LiNbPtZn (F-43m)

The starting structure is a calculated one from the Open Quantum Materials Database.

The geometry is from r2SCAN (VASP, 520 eV cutoff) under symmetry constraints. Single-point runs followed with the hybrid HSE06 (Quantum ESPRESSO).

Computing times, on virtual CPUs of a shared Intel Xeon server
Method | k-points | One run
r2SCAN (VASP) | 8×8×8 | not given
rSCAN (GPAW) | 8×8×8 | 90 s on 2 CPUs
HSE06 (Quantum ESPRESSO) | 4×4×4 | not given
LC-ωPBE (VASP) | 4×4×4 | not given
PBEsol+DMFT (w2dynamics) | 18×18×18 | not given
One run is the wall time to compute the 4-atom cell from scratch, at fixed geometry with those k-points, plus any analysis of its bands, orbitals and charges, which differs between methods. Semilocal runs correct the energies, forces and stresses of LC-ωPBE (VASP) for a coarse k-mesh, and a single run's time leaves them out. DMFT's k-points and times are for primitive cells, which can have fewer atoms, and one run covers its bands and all the iterations of its loop.

Spin-orbit coupling is left out of the gap, though the crystal holds Pt. A mobility here is the drift mobility that phonons alone allow, with no impurities, defects or alloy disorder; a Hall mobility can be 0.6 to 2 times that. It is from the Boltzmann equation at the r2SCAN geometry, with bands fitted to a separate HSE06 run and spin–orbit coupling added. The phonons and couplings are PBEsol's, as the program for them takes no meta-GGA. The phonons are adjusted to match the speeds of sound and zone-centre vibrations of r2SCAN (VASP), and PBEsol's permittivity is lowered by a rule tuned to measured ones. In tests with r2SCAN the mobility was 0.7 to 1.2 times the highest measured one for the purest crystals (Si, Ge, GaAs and InP). Across 33 crystals this ratio was typically 1.3, as it was with PBEsol, and between 0.8 and 5 in four cases out of five. A change of under about 10% can be numerical.

{"space_group": "F-43m (No. 216)", "abc_angstrom": [6.151, 6.151, 6.151], "angles": [90, 90, 90], "sites": [["Li", "4a", 0, 0, 0], ["Zn", "4d", 0.25, 0.25, 0.75], ["Nb", "4c", 0.25, 0.25, 0.25], ["Pt", "4b", 0, 0, 0.5]]}

At 0 K, r2SCAN finds no imaginary vibration at the zone centre.

Method | Band gap (eV) | Formation energy (eV/atom) | Volume per atom (Å³) | Electron mobility at 300 K (mean over directions), in cm²/(V s)
r2SCAN | 0.55 | −0.531 | 14.54 | 513
HSE06 | 0.90 | n/a | n/a | n/a

In r2SCAN the gap is indirect; the valence edge is mainly Pt p, Pt d and Zn p; the conduction edge is mainly Nb d. LC-ωPBE typically makes a semiconductor's gap 4.5 eV too wide. The hybrid LC-ωPBE in the program VASP disagrees on the band gap, giving 5.26 eV. HLE16 in the program VASP disagrees on the band gap, giving 0.00 eV. Dynamical mean-field theory (PBEsol+DMFT in w2dynamics; U = 3 eV and J = 0.48 eV on Nb d) describes the paramagnet at 600 K. Such results depend on U and J, and a gap is typically 0.6 eV off. The paramagnet is an insulator, whose states are 33% Nb d just below the gap and 73% just above. It has a gap of about 0.3 eV and no large unscreened d moment.